Relaxed structures: ZrPdSi

In ZrPdSi, one Si atom in 8 was replaced by Ga, Ge or As. All runs used one cell of 24 atoms, in which the atoms and the lattice relaxed.

ZrPdSi (Pnma), relaxed in r2SCAN+SOC:
{"group": "Pnma", "cell": {"a": 6.643, "b": 3.89, "c": 7.618}, "sites": [["Pd", "4c", 0.1428, 0.25, 0.5615], ["Si", "4c", 0.2383, 0.75, 0.3773], ["Zr", "4c", 0.026, 0.25, 0.1803]]}

Ga substituting for Si in ZrPdSi (Pnma), 1 in 8, relaxed in r2SCAN:
24
Lattice="-6.6419 3.9083 -0.0091 6.6419 3.9083 0.0091 -0.0106 -3.9083 -7.638" pbc="T T T"
Pd -2.403 0.977 -7.212
Pd 4.268 0.977 -7.157
Si -4.903 0.977 -6.716
Si 1.716 0.977 -6.701
Zr -0.172 -0.992 -6.259
Zr -0.172 2.947 -6.259
Zr -3.514 2.948 -5.219
Zr 3.128 2.915 -5.21
Ga -1.602 0.977 -4.761
Si 5.059 0.977 -4.742
Pd 0.983 0.977 -4.28
Pd 0.966 4.885 -4.294
Pd -0.953 -1.012 -3.327
Pd -0.953 2.966 -3.327
Si -5.073 2.929 -2.891
Si 1.569 2.933 -2.882
Zr -3.156 0.977 -2.417
Zr 3.492 0.977 -2.428
Zr 0.165 0.977 -1.381
Zr 0.169 4.885 -1.369
Si -1.733 2.933 -0.932
Si 4.909 2.929 -0.923
Pd -4.278 2.925 -0.488
Pd 2.364 2.937 -0.479

Ga substituting for Si in ZrPdSi (Pnma), 1 in 8, relaxed in PBEsol:
24
Lattice="-6.587 3.8799 -0.0095 6.587 3.8799 0.0095 -0.0111 -3.8799 -7.592" pbc="T T T"
Pd -2.382 0.97 -7.172
Pd 4.231 0.97 -7.12
Si -4.86 0.97 -6.671
Si 1.705 0.97 -6.657
Zr -0.174 -0.985 -6.225
Zr -0.174 2.924 -6.225
Zr -3.487 2.928 -5.181
Zr 3.1 2.892 -5.171
Ga -1.588 0.97 -4.739
Si 5.021 0.97 -4.718
Pd 0.973 0.97 -4.252
Pd 0.959 4.85 -4.264
Pd -0.945 -1.003 -3.31
Pd -0.945 2.943 -3.31
Si -5.033 2.908 -2.87
Si 1.554 2.912 -2.86
Zr -3.128 0.97 -2.411
Zr 3.464 0.97 -2.42
Zr 0.168 0.97 -1.368
Zr 0.171 4.85 -1.358
Si -1.724 2.911 -0.93
Si 4.863 2.909 -0.921
Pd -4.244 2.904 -0.48
Pd 2.343 2.916 -0.47

Ga substituting for Si in ZrPdSi (Pnma), 1 in 8, relaxed in r2SCAN+SOC:
24
Lattice="-6.6439 3.9061 -0.0088 6.6439 3.9061 0.0088 -0.0102 -3.9061 -7.6373" pbc="T T T"
Pd -2.404 0.977 -7.21
Pd 4.269 0.977 -7.156
Si -4.905 0.977 -6.716
Si 1.718 0.977 -6.7
Zr -0.171 -0.99 -6.259
Zr -0.171 2.944 -6.259
Zr -3.515 2.945 -5.218
Zr 3.129 2.915 -5.209
Ga -1.602 0.977 -4.76
Si 5.06 0.977 -4.742
Pd 0.984 0.977 -4.28
Pd 0.966 4.883 -4.294
Pd -0.953 -1.012 -3.326
Pd -0.953 2.965 -3.326
Si -5.075 2.927 -2.89
Si 1.569 2.932 -2.882
Zr -3.157 0.977 -2.418
Zr 3.493 0.977 -2.429
Zr 0.165 0.977 -1.381
Zr 0.169 4.883 -1.368
Si -1.735 2.932 -0.932
Si 4.909 2.928 -0.923
Pd -4.279 2.924 -0.488
Pd 2.365 2.936 -0.479

Ga substituting for Si in ZrPdSi (Pnma), 1 in 8, relaxed in HSE06:
24
Lattice="-6.6406 3.8875 -0.0086 6.6406 3.8875 0.0086 -0.01 -3.8875 -7.6288" pbc="T T T"
Pd -2.396 0.972 -7.21
Pd 4.27 0.972 -7.157
Si -4.899 0.972 -6.707
Si 1.721 0.972 -6.688
Zr -0.172 -0.988 -6.255
Zr -0.172 2.932 -6.255
Zr -3.515 2.929 -5.206
Zr 3.125 2.902 -5.197
Ga -1.606 0.972 -4.755
Si 5.05 0.972 -4.739
Pd 0.979 0.972 -4.273
Pd 0.959 4.859 -4.291
Pd -0.945 -1.01 -3.324
Pd -0.945 2.954 -3.324
Si -5.065 2.914 -2.886
Si 1.576 2.918 -2.878
Zr -3.16 0.972 -2.42
Zr 3.49 0.972 -2.431
Zr 0.167 0.972 -1.378
Zr 0.174 4.859 -1.364
Si -1.735 2.918 -0.935
Si 4.905 2.914 -0.926
Pd -4.283 2.91 -0.479
Pd 2.358 2.921 -0.47

Ge substituting for Si in ZrPdSi (Pnma), 1 in 8, relaxed in r2SCAN:
24
Lattice="-6.6528 3.8989 -0.0088 6.6528 3.8989 0.0088 -0.0102 -3.8989 -7.634" pbc="T T T"
Pd -2.411 0.975 -7.224
Pd 4.264 0.975 -7.161
Si -4.916 0.975 -6.704
Si 1.722 0.975 -6.697
Zr -0.18 -0.979 -6.256
Zr -0.18 2.929 -6.256
Zr -3.517 2.946 -5.207
Zr 3.136 2.903 -5.198
Ge -1.625 0.975 -4.773
Si 5.064 0.975 -4.749
Pd 0.975 0.975 -4.273
Pd 0.955 4.874 -4.29
Pd -0.939 -1.004 -3.319
Pd -0.939 2.954 -3.319
Si -5.065 2.92 -2.887
Si 1.587 2.929 -2.878
Zr -3.158 0.975 -2.43
Zr 3.495 0.975 -2.439
Zr 0.176 0.975 -1.371
Zr 0.174 4.874 -1.376
Si -1.74 2.92 -0.932
Si 4.913 2.929 -0.923
Pd -4.283 2.918 -0.477
Pd 2.37 2.931 -0.468

Ge substituting for Si in ZrPdSi (Pnma), 1 in 8, relaxed in PBEsol:
24
Lattice="-6.5942 3.8737 -0.0078 6.5942 3.8737 0.0078 -0.0091 -3.8737 -7.5884" pbc="T T T"
Pd -2.385 0.968 -7.179
Pd 4.229 0.968 -7.122
Si -4.87 0.968 -6.659
Si 1.711 0.968 -6.653
Zr -0.18 -0.972 -6.223
Zr -0.18 2.909 -6.223
Zr -3.487 2.925 -5.17
Zr 3.107 2.885 -5.162
Ge -1.606 0.968 -4.747
Si 5.023 0.968 -4.725
Pd 0.948 4.842 -4.261
Pd 0.965 0.968 -4.245
Pd -0.933 -0.996 -3.305
Pd -0.933 2.933 -3.305
Si -5.023 2.901 -2.865
Si 1.571 2.91 -2.857
Zr -3.127 0.968 -2.42
Zr 3.468 0.968 -2.429
Zr 0.177 0.968 -1.359
Zr 0.175 4.842 -1.363
Si -1.727 2.901 -0.931
Si 4.867 2.91 -0.924
Pd -4.246 2.899 -0.47
Pd 2.349 2.911 -0.462

Ge substituting for Si in ZrPdSi (Pnma), 1 in 8, relaxed in r2SCAN+SOC:
24
Lattice="-6.6522 3.8987 -0.0087 6.6522 3.8987 0.0087 -0.0101 -3.8987 -7.6333" pbc="T T T"
Pd -2.41 0.975 -7.223
Pd 4.263 0.975 -7.161
Si -4.916 0.975 -6.704
Si 1.722 0.975 -6.696
Zr -0.18 -0.979 -6.255
Zr -0.18 2.929 -6.255
Zr -3.517 2.946 -5.206
Zr 3.136 2.902 -5.197
Ge -1.625 0.975 -4.773
Si 5.064 0.975 -4.749
Pd 0.975 0.975 -4.272
Pd 0.955 4.873 -4.29
Pd -0.939 -1.004 -3.319
Pd -0.939 2.954 -3.319
Si -5.065 2.919 -2.887
Si 1.587 2.929 -2.878
Zr -3.158 0.975 -2.43
Zr 3.495 0.975 -2.439
Zr 0.176 0.975 -1.37
Zr 0.174 4.873 -1.376
Si -1.74 2.92 -0.932
Si 4.912 2.929 -0.923
Pd -4.283 2.917 -0.477
Pd 2.37 2.931 -0.468

Ge substituting for Si in ZrPdSi (Pnma), 1 in 8, relaxed in HSE06:
24
Lattice="-6.6322 3.8996 -0.0077 6.6322 3.8996 0.0077 -0.009 -3.8996 -7.6049" pbc="T T T"
Pd -2.4 0.975 -7.193
Pd 4.253 0.975 -7.135
Si -4.912 0.975 -6.68
Si 1.707 0.975 -6.672
Zr -0.177 -0.98 -6.225
Zr -0.177 2.93 -6.225
Zr -3.505 2.945 -5.193
Zr 3.127 2.904 -5.185
Ge -1.626 0.975 -4.753
Si 5.037 0.975 -4.73
Pd 0.972 0.975 -4.256
Pd 0.954 4.874 -4.272
Pd -0.938 -1.004 -3.311
Pd -0.938 2.953 -3.311
Si -5.039 2.921 -2.876
Si 1.594 2.929 -2.868
Zr -3.149 0.975 -2.413
Zr 3.485 0.975 -2.422
Zr 0.174 0.975 -1.374
Zr 0.172 4.874 -1.378
Si -1.723 2.921 -0.928
Si 4.91 2.929 -0.92
Pd -4.27 2.918 -0.473
Pd 2.362 2.931 -0.465

As substituting for Si in ZrPdSi (Pnma), 1 in 8, relaxed in r2SCAN:
24
Lattice="-6.6381 3.9156 -0.0165 6.6381 3.9156 0.0165 -0.0191 -3.9156 -7.6222" pbc="T T T"
Pd -2.428 0.979 -7.243
Pd 4.246 0.979 -7.15
Si -4.927 0.979 -6.701
Si 1.712 0.979 -6.688
Zr -0.192 -0.968 -6.239
Zr -0.192 2.926 -6.239
Zr 3.114 2.906 -5.197
Zr -3.524 2.967 -5.213
As -1.636 0.979 -4.785
Si 5.048 0.979 -4.74
Pd 0.96 4.895 -4.283
Pd 0.996 0.979 -4.249
Pd -0.946 -1.02 -3.299
Pd -0.946 2.978 -3.299
Si -5.044 2.925 -2.889
Si 1.594 2.948 -2.872
Zr -3.142 0.979 -2.427
Zr 3.482 0.979 -2.428
Zr 0.181 0.979 -1.361
Zr 0.172 4.895 -1.382
Si -1.732 2.924 -0.923
Si 4.906 2.949 -0.906
Pd -4.284 2.927 -0.485
Pd 2.354 2.946 -0.469

As substituting for Si in ZrPdSi (Pnma), 1 in 8, relaxed in PBEsol:
24
Lattice="-6.5778 3.8895 -0.0154 6.5778 3.8895 0.0154 -0.0179 -3.8895 -7.5746" pbc="T T T"
Pd -2.399 0.972 -7.191
Pd 4.211 0.972 -7.108
Si -4.881 0.972 -6.654
Si 1.702 0.972 -6.641
Zr -0.194 -0.96 -6.205
Zr -0.194 2.904 -6.205
Zr -3.49 2.943 -5.174
Zr 3.088 2.892 -5.158
As -1.613 0.972 -4.755
Si 5.005 0.972 -4.715
Pd 0.949 4.862 -4.252
Pd 0.98 0.972 -4.221
Pd -0.939 -1.008 -3.289
Pd -0.939 2.953 -3.289
Si -5.002 2.907 -2.865
Si 1.576 2.928 -2.849
Zr -3.11 0.972 -2.419
Zr 3.453 0.972 -2.417
Zr 0.18 0.972 -1.351
Zr 0.173 4.862 -1.368
Si -1.72 2.906 -0.923
Si 4.858 2.928 -0.908
Pd -4.244 2.909 -0.477
Pd 2.334 2.925 -0.461

As substituting for Si in ZrPdSi (Pnma), 1 in 8, relaxed in r2SCAN+SOC:
24
Lattice="-6.6391 3.9143 -0.0164 6.6391 3.9143 0.0164 -0.0191 -3.9143 -7.6213" pbc="T T T"
Pd -2.428 0.979 -7.242
Pd 4.247 0.979 -7.148
Si -4.927 0.979 -6.7
Si 1.713 0.979 -6.687
Zr -0.192 -0.968 -6.239
Zr -0.192 2.925 -6.239
Zr 3.115 2.906 -5.195
Zr -3.524 2.966 -5.212
As -1.636 0.979 -4.784
Si 5.049 0.979 -4.739
Pd 0.96 4.893 -4.283
Pd 0.996 0.979 -4.248
Pd -0.947 -1.019 -3.298
Pd -0.947 2.976 -3.298
Si -5.046 2.924 -2.888
Si 1.593 2.947 -2.872
Zr -3.143 0.979 -2.427
Zr 3.482 0.979 -2.429
Zr 0.181 0.979 -1.36
Zr 0.172 4.893 -1.381
Si -1.733 2.923 -0.923
Si 4.906 2.948 -0.906
Pd -4.285 2.926 -0.485
Pd 2.355 2.945 -0.469

As substituting for Si in ZrPdSi (Pnma), 1 in 8, relaxed in HSE06:
24
Lattice="-6.6277 3.9024 -0.017 6.6277 3.9024 0.017 -0.0197 -3.9024 -7.6023" pbc="T T T"
Pd -2.423 0.976 -7.219
Pd 4.234 0.976 -7.131
Si -4.928 0.976 -6.681
Si 1.698 0.976 -6.667
Zr -0.196 -0.964 -6.221
Zr -0.196 2.915 -6.221
Zr 3.108 2.898 -5.185
Zr -3.519 2.956 -5.202
As -1.637 0.976 -4.776
Si 5.03 0.976 -4.73
Pd 0.952 4.878 -4.271
Pd 0.987 0.976 -4.234
Pd -0.943 -1.012 -3.298
Pd -0.943 2.963 -3.298
Si -5.028 2.915 -2.879
Si 1.6 2.938 -2.862
Zr -3.138 0.976 -2.421
Zr 3.477 0.976 -2.416
Zr 0.182 0.976 -1.358
Zr 0.172 4.878 -1.382
Si -1.718 2.914 -0.923
Si 4.909 2.94 -0.906
Pd -4.273 2.917 -0.481
Pd 2.355 2.937 -0.464
